Crystal record: Cu2RhTi2Al (I4/mmm)

This crystal was derived from Ru2RhAl3 (P4/mmm) by replacing Ru by Cu, then replacing 66.7% of the Al by Ti in an ordered pattern.

VASP relaxed the cell in r2SCAN, with PBE PAW potentials (Al, Ti_sv, Cu, Rh_pv), a 500 eV cutoff, Gaussian smearing of 0.1 eV. A copy was also relaxed with the machine-learned potential MACE-MPA-0.

Computing times, on virtual CPUs of a shared Intel Xeon server
Method | k-points | One run
r2SCAN (VASP) | 8×8×8 | not given
r2SCAN (GPAW) | 8×8×8 | 20 min on 8 CPUs
rMS-RPBEl (VASP) | 8×8×8 | not given
MACE-MPA-0 | n/a | under 1 s on 1 CPU
One run is the wall time to compute the 12-atom cell from scratch, at fixed geometry with those k-points, plus any analysis of its bands, orbitals and charges, which differs between methods.

The density of states is a broadened average over interpolated bands, and can be 20% or more from the value at the Fermi level itself.

The crystal is tetragonal (I4/mmm). Its primitive cell in POSCAR format:
Cu2RhTi2Al
1.0
-2.9603 2.9603 0
-2.9603 -2.9603 0
2.9603 0 9.5424
Ti Al Cu Rh
4 2 4 2
Direct
0.25 0.75 0.5
0.75 0.25 0.5
0.0829 0.5829 0.1657
0.4171 0.9171 0.8343
0.5853 0.0853 0.1706
0.9147 0.4147 0.8294
0.1621 0.1621 0.3243
0.6621 0.6621 0.3243
0.3379 0.3379 0.6757
0.8379 0.8379 0.6757
0 0 0
0.5 0.5 0

Property | r2SCAN | MACE-MPA-0
Formation energy (eV/atom) | −0.464 | −0.442
Volume per atom (Å³) | 13.94 | 14.25
Bulk modulus (GPa) | n/a | 142
Density of states within 0.4 eV of E_F (states/eV per atom) | 0.79 | n/a

It has no band gap in r2SCAN.

At 0 K, MACE-MPA-0 finds no imaginary vibration in a supercell of 48 atoms.